Triclinic Ba4Bi3SbO10 from first principles

Ba4Bi3SbO10 was modelled from Ba2Bi2O5 (P21/c) by replacing 25% of the Bi by Sb in an ordered pattern.

The geometry is from r2SCAN (500 eV cutoff). Values from the hybrid HSE06 follow a separate relaxation.

Computing times, on virtual CPUs of a shared AMD EPYC server
Method | k-points | One run
r2SCAN | 3×3×4 | 2.2 min on 1 CPU
HSE06 | 2×2×3 | 2.2 min on 1 CPU
One run is the wall time to compute the 18-atom cell from scratch, at fixed geometry with those k-points, plus any analysis of its bands, orbitals and charges, which differs between methods. Semilocal runs correct the energies, forces and stresses of HSE06 for a coarse k-mesh, and a single run's time leaves them out.

Spin-orbit coupling is left out of the properties listed below, though the crystal holds Bi and Sb. A static permittivity above about 25 can be sensitive to the pseudopotential for Ba. Programs then differ by 10 to 40%, and two that agree can share an error. The HSE06 k-mesh is coarse, which can put its gap about 0.05 eV off.

Triclinic, P1 (No. 1), with a = 6.132 Å, b = 7.364 Å, c = 7.543 Å, α = 89.9°, β = 89.9°, γ = 81.3°
O (0.016, 0.002, 0.967), (0.521, 0.013, 0.518), (0.035, 0.331, 0.237), (0.955, 0.694, 0.725), (0.455, 0.690, 0.768), (0.545, 0.310, 0.266), (0.307, 0.306, 0.912), (0.751, 0.685, 0.083), (0.258, 0.683, 0.414), (0.794, 0.304, 0.589)
Ba (0.748, 0.359, 0.932), (0.208, 0.631, 0.079), (0.712, 0.632, 0.419), (0.248, 0.362, 0.573)
Sb (0.756, 0.133, 0.398)
Bi (0.216, 0.865, 0.625), (0.719, 0.869, 0.875), (0.260, 0.130, 0.118)

Property | Method and value
Band gap (eV) | r2SCAN gives 2.38, HSE06 gives 3.09
Formation energy (eV/atom) | r2SCAN gives −2.131, HSE06 gives −1.945
Volume per atom (Å³) | r2SCAN gives 18.71, HSE06 gives 18.92
Mean static permittivity | r2SCAN gives 25.6

In r2SCAN the gap is indirect; the valence edge is mainly O p; the conduction edge is mainly Bi p and O p.

At 0 K, r2SCAN finds no imaginary vibration at the zone centre. Its r2SCAN energy of mixing from Ba2Bi2O5 and Ba2Sb2O5 in the P21/c structure is −7 meV/atom.